Relaxed structures: MgGeO3

In MgGeO3, one Ge atom in 8 was replaced by Ti or Ru. All runs used one cell of 40 atoms, in which the atoms and the lattice relaxed.

Ti substituting for Ge in MgGeO3 (R-3), 1 in 8, relaxed in r2SCAN (VASP):
{"group": "R3", "cell": {"a": 9.922, "c": 13.736}, "sites": [["Ge", "3a", 0, 0, 0.653], ["Ge", "9b", 0.0028, 0.502, 0.6525], ["Ge", "9b", 0.1663, 0.3334, 0.6799], ["Mg", "3a", 0, 0, 0.1431], ["Mg", "3a", 0, 0, 0.8577], ["Mg", "9b", 0.0025, 0.5017, 0.8584], ["Mg", "9b", 0.1674, 0.8326, 0.4758], ["O", "9b", 0.0086, 0.1856, 0.0767], ["O", "9b", 0.009, 0.6873, 0.0765], ["O", "9b", 0.0125, 0.1577, 0.7442], ["O", "9b", 0.0206, 0.3449, 0.5897], ["O", "9b", 0.021, 0.8453, 0.5888], ["O", "9b", 0.1563, 0.6773, 0.5883], ["O", "9b", 0.1624, 0.1454, 0.2539], ["O", "9b", 0.1756, 0.4854, 0.08], ["Ti", "3a", 0, 0, 0.3522]]}

Ti substituting for Ge in MgGeO3 (R-3), 1 in 8, relaxed in PBEsol (VASP):
{"group": "R3", "cell": {"a": 9.951, "c": 13.761}, "sites": [["Ge", "3a", 0, 0, 0.6528], ["Ge", "9b", 0.0025, 0.502, 0.6522], ["Ge", "9b", 0.1663, 0.3334, 0.6801], ["Mg", "3a", 0, 0, 0.1427], ["Mg", "3a", 0, 0, 0.8583], ["Mg", "9b", 0.0029, 0.502, 0.8589], ["Mg", "9b", 0.1671, 0.3344, 0.4752], ["O", "9b", 0.0089, 0.1861, 0.0769], ["O", "9b", 0.0093, 0.6877, 0.0767], ["O", "9b", 0.0127, 0.1575, 0.7444], ["O", "9b", 0.0207, 0.345, 0.5895], ["O", "9b", 0.0214, 0.8455, 0.5886], ["O", "9b", 0.1559, 0.6775, 0.5881], ["O", "9b", 0.1616, 0.1444, 0.2539], ["O", "9b", 0.1769, 0.4861, 0.0801], ["Ti", "3a", 0, 0, 0.3525]]}

Ru substituting for Ge in MgGeO3 (R-3), 1 in 8, spin-polarized, relaxed in r2SCAN (VASP):
{"group": "R3", "cell": {"a": 9.952, "c": 13.728}, "sites": [["Ge", "3a", 0, 0, 0.6529], ["Ge", "9b", 0.0006, 0.5003, 0.3468], ["Ge", "9b", 0.0058, 0.5025, 0.6542], ["Mg", "3a", 0, 0, 0.1422], ["Mg", "3a", 0, 0, 0.8578], ["Mg", "9b", 0.1665, 0.3346, 0.192], ["Mg", "9b", 0.1669, 0.8324, 0.4753], ["O", "9b", 0.0072, 0.1846, 0.0779], ["O", "9b", 0.0081, 0.6875, 0.0775], ["O", "9b", 0.0122, 0.1572, 0.7441], ["O", "9b", 0.0217, 0.846, 0.5888], ["O", "9b", 0.0223, 0.346, 0.5895], ["O", "9b", 0.1568, 0.6772, 0.5892], ["O", "9b", 0.1666, 0.1508, 0.2539], ["O", "9b", 0.1722, 0.4812, 0.0789], ["Ru", "3a", 0, 0, 0.3433]]}

Ru substituting for Ge in MgGeO3 (R-3), 1 in 8, spin-polarized, relaxed in PBEsol (VASP):
{"group": "R3", "cell": {"a": 9.98, "c": 13.751}, "sites": [["Ge", "3a", 0, 0, 0.6527], ["Ge", "9b", 0.0006, 0.5002, 0.347], ["Ge", "9b", 0.0055, 0.5025, 0.654], ["Mg", "3a", 0, 0, 0.1418], ["Mg", "3a", 0, 0, 0.8583], ["Mg", "9b", 0.1665, 0.3345, 0.1924], ["Mg", "9b", 0.1667, 0.8329, 0.4746], ["O", "9b", 0.0075, 0.1855, 0.0783], ["O", "9b", 0.0081, 0.6879, 0.0779], ["O", "9b", 0.0122, 0.157, 0.7443], ["O", "9b", 0.0221, 0.8463, 0.5886], ["O", "9b", 0.0225, 0.3461, 0.5892], ["O", "9b", 0.1566, 0.6775, 0.5891], ["O", "9b", 0.1656, 0.1497, 0.2539], ["O", "9b", 0.1743, 0.4825, 0.0787], ["Ru", "3a", 0, 0, 0.3427]]}
